Monoclinic TiPt2Zn2 from first principles

The starting structure is a calculated one from the Alexandria database (agm003393824).

Method
r2SCAN: meta-GGA DFT (our DFT code), gave the structure
HSE06: hybrid DFT (our DFT code), at the r2SCAN geometry
PBEsol: plane-wave DFT (our DFT code), relaxed for itself
SevenNet-l3i5: machine-learned potential, relaxed for itself

Computing times, on virtual CPUs of a shared Intel Xeon server
Method | k-points | One run
r2SCAN (our DFT code) | 12×12×9 | 2.7 min on 2 CPUs
r2SCAN (VASP) | 12×12×9 | not given
PBEsol (our DFT code) | 12×12×9 | 2.1 min on 2 CPUs
r2SCAN+SOC (our DFT code) | 12×12×9 | 4.6 min on 4 CPUs
mBEEF (VASP) | 12×12×9 | not given
HSE06 (our DFT code) | 11×11×9 | 3.6 min on 8 CPUs
HSEsol (our DFT code) | 11×11×9 | 3.6 min on 8 CPUs
SevenNet-l3i5 | n/a | under 1 s on 1 CPU
One run is the wall time to compute the 5-atom cell from scratch, at fixed geometry with those k-points, plus any analysis of its bands, orbitals and charges, which differs between methods.

HSE06 tends to make a metal's bands too wide and its moments too large, so a GGA is often nearer to measurement. The density of states is a broadened average over interpolated bands, and can be 20% or more from the value at the Fermi level itself.

Structure
{"space_group": "C2/m (No. 12)", "abc_angstrom": [8.415, 3.886, 6.115], "angles": [90, 132.91, 90], "sites": [["Ti", "2a", 0, 0, 0], ["Zn", "4i", 0.1922, 0, 0.6], ["Pt", "4i", 0.4102, 0, 0.1962]]}

Properties
Property | r2SCAN | HSE06 | PBEsol | SevenNet-l3i5
Formation energy (eV/atom) | −0.680 | n/a | −0.629 | −0.669
Volume per atom (Å³) | 14.65 | n/a | 14.39 | 14.98
Bulk modulus (GPa) | n/a | n/a | 185 | 160
Density of states at E_F (states/eV per atom) | 0.49 | 0.34 | 0.56 | n/a
Shear modulus (GPa) | n/a | n/a | 49 | 41
Debye temperature from elasticity (K) | n/a | n/a | 266 | 245
Highest phonon at Γ (cm⁻¹) | n/a | n/a | 252 | 221

It has no band gap in r2SCAN. It has none in HSE06 or HSEsol either.

Stability
At 0 K, PBEsol finds no imaginary vibration at the zone centre.